CuGeIn2O5 (P3m1)

CuGeIn2O5 was built from CdGeGa2O5 (P3m1; itself made from Ge2Sb2Te5 by substitution) by replacing Ga by In, then replacing Cd by Mg, then replacing Mg by Cu.

How was it computed?
VASP relaxed the cell in r2SCAN+rVV10, with PBE PAW potentials (O, Cu, Ge_d, In_d), a 520 eV cutoff, Gaussian smearing of 0.1 eV. A copy was also relaxed with rev-vdW-DF2 (VASP).

Computing times, on virtual CPUs of a shared Intel Xeon server
Method | k-points | One run
r2SCAN+rVV10 (VASP) | 10×10×3 | not given
rev-vdW-DF2 (VASP) | 10×10×3 | not given
r2SCAN (GPAW) | 10×10×3 | 2.8 min on 6 CPUs
One run is the wall time to compute the 9-atom cell from scratch, at fixed geometry with those k-points, plus any analysis of its bands, orbitals and charges, which differs between methods.

A machine-learned potential finds that this structure, once disturbed, distorts and gains at least 199 meV per atom. Optical values are for the mean permittivity over polarisations, from direct transitions, broadened by 0.1 eV or more, and lack excitons, local fields and phonons. They have a k-mesh of their own (18×18×6), which can leave them a few per cent off. Free electrons have Gaussian fillings of 0.2 eV here, and an assumed damping of 0.1 eV. In tests on known metals, the reflectance of orange or red light was typically 5 points off, but up to 30 in coloured ones such as copper and gold.

Where are the atoms?
The crystal is trigonal (P3m1). Its primitive cell in POSCAR format:
CuGeIn2O5
1.0
3.2945 0 0
-1.6472 2.8531 0
0 0 11.6988
O In Ge Cu
5 2 1 1
Direct
0 0 0.0053
0.6667 0.3333 0.802
0.3333 0.6667 0.2051
0.3333 0.6667 0.6061
0.6667 0.3333 0.3986
0 0 0.6767
0 0 0.3331
0.6667 0.3333 0.0885
0.3333 0.6667 0.8845

What does the calculation predict?
Property | Method and value
Formation energy (eV/atom) | r2SCAN+rVV10 gives −1.195, rev-vdW-DF2 gives −1.138
Volume per atom (Å³) | r2SCAN+rVV10 gives 12.22, rev-vdW-DF2 gives 12.59
Reflectance at 589 nm (%) | r2SCAN+rVV10 gives 17.3, rev-vdW-DF2 gives 19.7
Refractive index at 589 nm | r2SCAN+rVV10 gives 2.18, rev-vdW-DF2 gives 2.24

It has no band gap in r2SCAN+rVV10, and the states at the Fermi level are mainly Cu d and O p. The hybrid HSE06 in the program VASP has no result, as it failed a test of convergence.